Relaxed structures: Zr3C

Films of Zr3C with (11-20) faces were cut to different thicknesses. Each has the bulk's composition, and bare surfaces. The in-plane lattice was held at the bulk's, and all atoms relaxed.

Zr3C (R-3m), relaxed in PBEsol:
{"group": "R-3m", "cell": {"a": 3.24, "c": 23.969}, "sites": [["C", "3b", 0, 0, 0.5], ["Zr", "3a", 0, 0, 0], ["Zr", "6c", 0, 0, 0.2211]]}

Zr3C (R-3m), relaxed in r2SCAN+D3(BJ)-ATM:
{"group": "R-3m", "cell": {"a": 3.276, "c": 24.117}, "sites": [["C", "3b", 0, 0, 0.5], ["Zr", "3a", 0, 0, 0], ["Zr", "6c", 0, 0, 0.221]]}

The (11-20) surface of Zr3C (R-3m), 4.9 Å film, relaxed in r2SCAN:
12
Lattice="8.2956 -0.0065 0 -1.2975 5.5421 0 0 0 16.2397" pbc="T T F"
Zr 2.548 1.413 6.547
Zr 4.45 4.123 6.547
C 4.148 -0.003 6.579
Zr -0.649 2.771 6.669
Zr 0 0 8.12
Zr 5.255 1.234 8.12
C 3.499 2.768 8.12
Zr 1.743 4.301 8.12
Zr -0.649 2.771 9.571
C 4.148 -0.003 9.66
Zr 2.548 1.413 9.692
Zr 4.45 4.123 9.692

The (11-20) surface of Zr3C (R-3m), 4.9 Å film, relaxed in PBEsol:
12
Lattice="8.2056 0.0001 0 -1.279 5.4634 0 0 0 16.2397" pbc="T T F"
C 4.103 0 6.586
Zr 2.507 1.408 6.569
Zr 4.42 4.056 6.569
Zr -0.64 2.732 6.696
Zr 0 0 8.12
Zr 5.202 1.219 8.12
C 3.463 2.732 8.12
Zr 1.724 4.244 8.12
Zr -0.64 2.732 9.544
C 4.103 0 9.654
Zr 2.507 1.408 9.67
Zr 4.42 4.056 9.67

The (11-20) surface of Zr3C (R-3m), 6.5 Å film, relaxed in r2SCAN:
16
Lattice="8.2956 -0.0065 0 -1.2975 5.5421 0 0 0 17.8595" pbc="T T F"
Zr 2.547 1.378 6.496
Zr 4.451 4.157 6.496
C 4.148 -0.003 6.588
Zr -0.649 2.771 6.799
C 3.499 2.768 7.983
Zr 0 0 8.112
Zr 5.219 1.208 8.175
Zr 1.779 4.328 8.175
Zr 2.427 1.557 9.685
Zr -0.649 2.771 9.747
Zr 4.571 3.979 9.685
C 4.148 -0.003 9.877
Zr 0 0 11.061
C 3.499 2.768 11.272
Zr 5.099 1.386 11.363
Zr 1.899 4.149 11.363

The (11-20) surface of Zr3C (R-3m), 6.5 Å film, relaxed in PBEsol:
16
Lattice="8.2056 0.0001 0 -1.279 5.4634 0 0 0 17.8595" pbc="T T F"
Zr 2.517 1.392 6.51
Zr 4.409 4.071 6.51
C 4.103 0 6.592
Zr -0.64 2.732 6.881
C 3.463 2.732 8.012
Zr 0 0 8.077
Zr 5.166 1.19 8.181
Zr 1.76 4.274 8.181
Zr 2.4 1.542 9.678
Zr 4.527 3.922 9.678
C 4.103 0 9.847
Zr -0.64 2.732 9.783
Zr 0 0 10.978
Zr 5.049 1.339 11.349
C 3.463 2.732 11.267
Zr 1.878 4.124 11.349

The (11-20) surface of Zr3C (R-3m), 8.1 Å film, relaxed in r2SCAN:
20
Lattice="8.2956 -0.0065 0 -1.2975 5.5421 0 0 0 19.4794" pbc="T T F"
Zr 2.507 1.378 6.523
Zr 4.491 4.158 6.523
C 4.148 -0.003 6.577
Zr -0.649 2.771 6.808
C 3.499 2.768 7.971
Zr 5.21 1.224 8.122
Zr 1.788 4.312 8.122
Zr 0 0 8.181
C 4.148 -0.003 9.74
Zr 2.46 1.56 9.74
Zr -0.649 2.771 9.74
Zr 4.538 3.976 9.74
Zr 0 0 11.299
Zr 5.21 1.224 11.358
Zr 1.788 4.312 11.358
C 3.499 2.768 11.509
Zr -0.649 2.771 12.672
C 4.148 -0.003 12.902
Zr 2.507 1.378 12.957
Zr 4.491 4.158 12.957

The (11-20) surface of Zr3C (R-3m), 8.1 Å film, relaxed in PBEsol:
20
Lattice="8.2056 0.0001 0 -1.279 5.4634 0 0 0 19.4794" pbc="T T F"
C 4.103 0 6.584
Zr 2.472 1.381 6.553
Zr 4.454 4.082 6.553
Zr -0.64 2.732 6.951
C 3.463 2.732 8.011
Zr 5.149 1.201 8.133
Zr 1.777 4.262 8.133
Zr 0 0 8.19
C 4.103 0 9.74
Zr 2.429 1.543 9.74
Zr -0.64 2.732 9.74
Zr 4.498 3.92 9.74
Zr 0 0 11.289
Zr 5.149 1.201 11.346
Zr 1.777 4.262 11.346
C 3.463 2.732 11.469
Zr -0.64 2.732 12.529
C 4.103 0 12.896
Zr 2.472 1.381 12.926
Zr 4.454 4.082 12.926

The (11-20) surface of Zr3C (R-3m), 9.7 Å film, relaxed in r2SCAN:
24
Lattice="8.2956 -0.0065 0 -1.2975 5.5421 0 0 0 21.0992" pbc="T T F"
Zr 2.53 1.381 6.477
Zr 4.468 4.155 6.477
C 4.148 -0.003 6.567
Zr -0.649 2.771 6.788
C 3.499 2.768 7.965
Zr 0 0 8.067
Zr 5.228 1.217 8.127
Zr 1.77 4.319 8.127
C 4.148 -0.003 9.739
Zr 2.459 1.554 9.689
Zr 4.539 3.982 9.689
Zr -0.649 2.771 9.799
Zr 0 0 11.3
Zr 5.188 1.211 11.41
C 3.499 2.768 11.36
Zr 1.81 4.325 11.41
Zr 2.419 1.548 12.972
Zr -0.649 2.771 13.032
Zr 4.579 3.988 12.972
C 4.148 -0.003 13.134
Zr 0 0 14.311
C 3.499 2.768 14.532
Zr 5.117 1.384 14.622
Zr 1.881 4.152 14.622

The (11-20) surface of Zr3C (R-3m), 9.7 Å film, relaxed in PBEsol:
24
Lattice="8.2056 0.0001 0 -1.279 5.4634 0 0 0 21.0992" pbc="T T F"
Zr 2.489 1.384 6.524
Zr 4.438 4.079 6.524
C 4.103 0 6.586
Zr -0.64 2.732 6.882
C 3.463 2.732 8.008
Zr 0 0 8.124
Zr 5.172 1.202 8.145
Zr 1.755 4.262 8.145
C 4.103 0 9.745
Zr 2.426 1.538 9.698
Zr 4.5 3.925 9.698
Zr -0.64 2.732 9.829
Zr 0 0 11.27
Zr 5.14 1.193 11.401
C 3.463 2.732 11.354
Zr 1.787 4.27 11.401
Zr 2.394 1.53 12.954
Zr -0.64 2.732 12.975
Zr 4.532 3.933 12.954
C 4.103 0 13.091
Zr 0 0 14.217
C 3.463 2.732 14.513
Zr 5.077 1.347 14.576
Zr 1.849 4.116 14.576

The (11-20) surface of Zr3C (R-3m), 9.7 Å film, relaxed in r2SCAN+D3(BJ)-ATM:
24
Lattice="8.259 -0.0088 0 -1.2933 5.5242 0 0 0 21.0992" pbc="T T F"
Zr 2.513 1.377 6.48
Zr 4.453 4.138 6.48
C 4.13 -0.004 6.571
Zr -0.647 2.762 6.791
C 3.483 2.758 7.971
Zr 0 0 8.069
Zr 5.209 1.213 8.132
Zr 1.757 4.302 8.132
C 4.13 -0.004 9.741
Zr 2.441 1.547 9.691
Zr 4.524 3.968 9.691
Zr -0.647 2.762 9.806
Zr 0 0 11.293
Zr 5.171 1.206 11.408
C 3.483 2.758 11.359
Zr 1.795 4.309 11.408
Zr 2.403 1.54 12.967
Zr -0.647 2.762 13.03
Zr 4.562 3.975 12.967
C 4.13 -0.004 13.128
Zr 0 0 14.308
C 3.483 2.758 14.528
Zr 5.099 1.376 14.619
Zr 1.866 4.139 14.619
